Relaxed structures: SrCaCuGe2Si

In SrCaCuGe2Si, one Ca atom in 4 was replaced by Na or Ti. All runs used one cell of 24 atoms, in which the atoms and the lattice relaxed.

SrCaCuGe2Si (Fmmm), relaxed in r2SCAN:
{"group": "Fmmm", "cell": {"a": 8.276, "b": 9.02, "c": 14.301}, "sites": [["Ca", "8f", 0.25, 0.25, 0.25], ["Cu", "8i", 0, 0, 0.3294], ["Ge", "16n", 0.2474, 0, 0.4122], ["Si", "8i", 0, 0, 0.1717], ["Sr", "8h", 0, 0.2473, 0]]}

SrCaCuGe2Si (Fmmm), relaxed in PBEsol:
{"group": "Fmmm", "cell": {"a": 8.237, "b": 8.868, "c": 14.241}, "sites": [["Ca", "8f", 0.25, 0.25, 0.25], ["Cu", "8i", 0, 0, 0.3295], ["Ge", "16n", 0.2468, 0, 0.4122], ["Si", "8i", 0, 0, 0.1718], ["Sr", "8h", 0, 0.2469, 0]]}

SrCaCuGe2Si (Fmmm), relaxed in HSE06:
{"group": "Fmmm", "cell": {"a": 8.316, "b": 9.033, "c": 14.353}, "sites": [["Ca", "8f", 0.25, 0.25, 0.25], ["Cu", "8i", 0, 0, 0.3293], ["Ge", "16n", 0.2483, 0, 0.413], ["Si", "8i", 0, 0, 0.1703], ["Sr", "8h", 0, 0.2466, 0]]}

SrCaCuGe2Si (Fmmm), relaxed in HSE12s:
{"group": "Fmmm", "cell": {"a": 8.329, "b": 9.037, "c": 14.367}, "sites": [["Ca", "8f", 0.25, 0.25, 0.25], ["Cu", "8i", 0, 0, 0.3293], ["Ge", "16n", 0.2488, 0, 0.4132], ["Si", "8i", 0, 0, 0.1698], ["Sr", "8h", 0, 0.2468, 0]]}

Na substituting for Ca in SrCaCuGe2Si (Fmmm), 1 in 4, relaxed in r2SCAN:
{"group": "C222", "cell": {"a": 9.053, "b": 14.288, "c": 8.273}, "sites": [["Ca", "2b", 0, 0.5, 0], ["Ca", "2c", 0, 0.5, 0.5], ["Ca", "2d", 0, 0, 0.5], ["Cu", "8l", 0.245, 0.4204, 0.2503], ["Ge", "8l", 0.2479, 0.3374, 0.0018], ["Ge", "8l", 0.2494, 0.338, 0.4985], ["Na", "2a", 0, 0, 0], ["Si", "8l", 0.2468, 0.4218, 0.7505], ["Sr", "8l", 0.0009, 0.2472, 0.75]]}

Na substituting for Ca in SrCaCuGe2Si (Fmmm), 1 in 4, relaxed in PBEsol:
{"group": "C222", "cell": {"a": 8.906, "b": 14.234, "c": 8.237}, "sites": [["Ca", "2b", 0, 0.5, 0], ["Ca", "2c", 0, 0.5, 0.5], ["Ca", "2d", 0, 0, 0.5], ["Cu", "8l", 0.2448, 0.4202, 0.2503], ["Ge", "8l", 0.2475, 0.3374, 0.0024], ["Ge", "8l", 0.2494, 0.338, 0.498], ["Na", "2a", 0, 0, 0], ["Si", "8l", 0.2462, 0.4219, 0.7504], ["Sr", "8l", 0.0013, 0.2472, 0.7499]]}

Na substituting for Ca in SrCaCuGe2Si (Fmmm), 1 in 4, relaxed in HSE06:
{"group": "C222", "cell": {"a": 9.05, "b": 14.359, "c": 8.32}, "sites": [["Ca", "2b", 0, 0.5, 0], ["Ca", "2c", 0, 0.5, 0.5], ["Ca", "2d", 0, 0, 0.5], ["Cu", "8l", 0.2454, 0.4206, 0.2499], ["Ge", "8l", 0.2483, 0.3366, 0.0002], ["Ge", "8l", 0.2488, 0.3372, 0.4995], ["Na", "2a", 0, 0, 0], ["Si", "8l", 0.2463, 0.4203, 0.7503], ["Sr", "8l", 0.0011, 0.2472, 0.7498]]}

Na substituting for Ca in SrCaCuGe2Si (Fmmm), 1 in 4, relaxed in HSE12s:
{"group": "C222", "cell": {"a": 9.052, "b": 14.38, "c": 8.334}, "sites": [["Ca", "2b", 0, 0.5, 0], ["Ca", "2c", 0, 0.5, 0.5], ["Ca", "2d", 0, 0, 0.5], ["Cu", "8l", 0.2456, 0.4207, 0.2497], ["Ge", "8l", 0.2483, 0.3363, 0.9995], ["Ge", "8l", 0.2487, 0.3369, 0.4999], ["Na", "2a", 0, 0, 0], ["Si", "8l", 0.2461, 0.4197, 0.7501], ["Sr", "8l", 0.0009, 0.2472, 0.7499]]}

Ti substituting for Ca in SrCaCuGe2Si (Fmmm), 1 in 4, spin-polarized, relaxed in r2SCAN:
{"group": "C222", "cell": {"a": 8.854, "b": 14.222, "c": 8.236}, "sites": [["Ca", "2b", 0, 0.5, 0], ["Ca", "2c", 0, 0.5, 0.5], ["Ca", "2d", 0, 0, 0.5], ["Cu", "8l", 0.2412, 0.08, 0.2508], ["Ge", "8l", 0.247, 0.1604, 0.0043], ["Ge", "8l", 0.2496, 0.1615, 0.5009], ["Si", "8l", 0.2389, 0.0766, 0.7549], ["Sr", "8l", 0.0017, 0.252, 0.7511], ["Ti", "2a", 0, 0, 0]]}

Ti substituting for Ca in SrCaCuGe2Si (Fmmm), 1 in 4, spin-polarized, relaxed in PBEsol:
{"group": "C222", "cell": {"a": 8.592, "b": 14.18, "c": 8.206}, "sites": [["Ca", "2b", 0, 0.5, 0], ["Ca", "2c", 0, 0.5, 0.5], ["Ca", "2d", 0, 0, 0.5], ["Cu", "8l", 0.2352, 0.0803, 0.2513], ["Ge", "8l", 0.2447, 0.1595, 0.0059], ["Ge", "8l", 0.2481, 0.1613, 0.501], ["Si", "8l", 0.2289, 0.0761, 0.757], ["Sr", "8l", 0.0024, 0.2552, 0.7509], ["Ti", "2a", 0, 0, 0]]}

Ti substituting for Ca in SrCaCuGe2Si (Fmmm), 1 in 4, spin-polarized, relaxed in HSE06:
{"group": "C222", "cell": {"a": 8.894, "b": 14.264, "c": 8.283}, "sites": [["Ca", "2b", 0, 0.5, 0], ["Ca", "2c", 0, 0.5, 0.5], ["Ca", "2d", 0, 0, 0.5], ["Cu", "8l", 0.2417, 0.08, 0.2504], ["Ge", "8l", 0.2471, 0.1614, 0.003], ["Ge", "8l", 0.2492, 0.1623, 0.5015], ["Si", "8l", 0.2417, 0.0779, 0.7542], ["Sr", "8l", 0.0022, 0.2516, 0.7512], ["Ti", "2a", 0, 0, 0]]}

Ti substituting for Ca in SrCaCuGe2Si (Fmmm), 1 in 4, spin-polarized, relaxed in HSE12s:
{"group": "C222", "cell": {"a": 8.921, "b": 14.285, "c": 8.301}, "sites": [["Ca", "2b", 0, 0.5, 0], ["Ca", "2c", 0, 0.5, 0.5], ["Ca", "2d", 0, 0, 0.5], ["Cu", "8l", 0.243, 0.0799, 0.2501], ["Ge", "8l", 0.2474, 0.1618, 0.0021], ["Ge", "8l", 0.249, 0.1626, 0.5017], ["Si", "8l", 0.2439, 0.0786, 0.7534], ["Sr", "8l", 0.0021, 0.2511, 0.7512], ["Ti", "2a", 0, 0, 0]]}
